Relaxed structures: MgGeP2

In MgGeP2, one Mg atom in 8 was replaced by Si or Hf. All runs used one cell of 32 atoms, in which the atoms and the lattice relaxed.

Si substituting for Mg in MgGeP2 (I-42d), 1 in 8, relaxed in r2SCAN:
{"group": "I-4", "cell": {"a": 8.155, "c": 20.929}, "sites": [["Ge", "4e", 0, 0, 0.25], ["Ge", "4f", 0, 0.5, 0.5062], ["Ge", "8g", 0.2384, 0.7465, 0.1261], ["Mg", "2a", 0, 0, 0], ["Mg", "2b", 0, 0, 0.5], ["Mg", "2d", 0, 0.5, 0.75], ["Mg", "8g", 0.2446, 0.2512, 0.1262], ["P", "8g", 0.0124, 0.7323, 0.059], ["P", "8g", 0.0128, 0.2581, 0.3065], ["P", "8g", 0.0162, 0.2335, 0.8131], ["P", "8g", 0.0173, 0.7436, 0.5676], ["Si", "2c", 0, 0.5, 0.25]]}

Si substituting for Mg in MgGeP2 (I-42d), 1 in 8, relaxed in PBEsol:
{"group": "I-4", "cell": {"a": 8.159, "c": 20.765}, "sites": [["Ge", "4e", 0, 0, 0.25], ["Ge", "4f", 0, 0.5, 0.5071], ["Ge", "8g", 0.2382, 0.7458, 0.1262], ["Mg", "2a", 0, 0, 0], ["Mg", "2b", 0, 0, 0.5], ["Mg", "2d", 0, 0.5, 0.75], ["Mg", "8g", 0.2436, 0.2512, 0.1261], ["P", "8g", 0.0123, 0.2576, 0.3064], ["P", "8g", 0.0127, 0.7319, 0.0585], ["P", "8g", 0.0161, 0.2337, 0.8131], ["P", "8g", 0.0169, 0.7442, 0.568], ["Si", "2c", 0, 0.5, 0.25]]}

Si substituting for Mg in MgGeP2 (I-42d), 1 in 8, relaxed in r2SCAN+D3(BJ):
{"group": "I-4", "cell": {"a": 8.128, "c": 20.732}, "sites": [["Ge", "4e", 0, 0, 0.2503], ["Ge", "4f", 0, 0.5, 0.5065], ["Ge", "8g", 0.2383, 0.7463, 0.1262], ["Mg", "2a", 0, 0, 0], ["Mg", "2b", 0, 0, 0.5], ["Mg", "2d", 0, 0.5, 0.75], ["Mg", "8g", 0.2444, 0.251, 0.1262], ["P", "8g", 0.0122, 0.7323, 0.0588], ["P", "8g", 0.0124, 0.2581, 0.3065], ["P", "8g", 0.0162, 0.2335, 0.8129], ["P", "8g", 0.017, 0.7436, 0.5677], ["Si", "2c", 0, 0.5, 0.25]]}

Hf substituting for Mg in MgGeP2 (I-42d), 1 in 8, spin-polarized, relaxed in r2SCAN:
{"group": "I-4", "cell": {"a": 8.148, "c": 21.424}, "sites": [["Ge", "4e", 0, 0, 0.2483], ["Ge", "4f", 0, 0.5, 0.0002], ["Ge", "8g", 0.2494, 0.2502, 0.8762], ["Hf", "2c", 0, 0.5, 0.25], ["Mg", "2a", 0, 0, 0], ["Mg", "2b", 0, 0, 0.5], ["Mg", "2d", 0, 0.5, 0.75], ["Mg", "8g", 0.2479, 0.7516, 0.8748], ["P", "8g", 0.0131, 0.7349, 0.5622], ["P", "8g", 0.0144, 0.7356, 0.0622], ["P", "8g", 0.0153, 0.2379, 0.3117], ["P", "8g", 0.0169, 0.2359, 0.8129]]}

Hf substituting for Mg in MgGeP2 (I-42d), 1 in 8, spin-polarized, relaxed in PBEsol (doubtful):
{"group": "I-4", "cell": {"a": 8.146, "c": 21.276}, "sites": [["Ge", "4e", 0, 0, 0.249], ["Ge", "4f", 0, 0.5, 0.5009], ["Ge", "8g", 0.2479, 0.7505, 0.1233], ["Hf", "2c", 0, 0.5, 0.25], ["Mg", "2a", 0, 0, 0], ["Mg", "2b", 0, 0, 0.5], ["Mg", "2d", 0, 0.5, 0.75], ["Mg", "8g", 0.2467, 0.2468, 0.1259], ["P", "8g", 0.0121, 0.7364, 0.563], ["P", "8g", 0.0131, 0.7353, 0.0613], ["P", "8g", 0.016, 0.2413, 0.3121], ["P", "8g", 0.0185, 0.236, 0.8126]]}

Hf substituting for Mg in MgGeP2 (I-42d), 1 in 8, spin-polarized, relaxed in r2SCAN+D3(BJ):
{"group": "I-4", "cell": {"a": 8.115, "c": 21.275}, "sites": [["Ge", "4e", 0, 0, 0.2484], ["Ge", "4f", 0, 0.5, 0.0003], ["Ge", "8g", 0.2493, 0.2504, 0.8763], ["Hf", "2c", 0, 0.5, 0.25], ["Mg", "2a", 0, 0, 0], ["Mg", "2b", 0, 0, 0.5], ["Mg", "2d", 0, 0.5, 0.75], ["Mg", "8g", 0.2479, 0.7516, 0.8748], ["P", "8g", 0.0127, 0.7351, 0.5622], ["P", "8g", 0.0142, 0.7358, 0.0622], ["P", "8g", 0.0152, 0.2377, 0.3119], ["P", "8g", 0.0167, 0.2362, 0.8128]]}
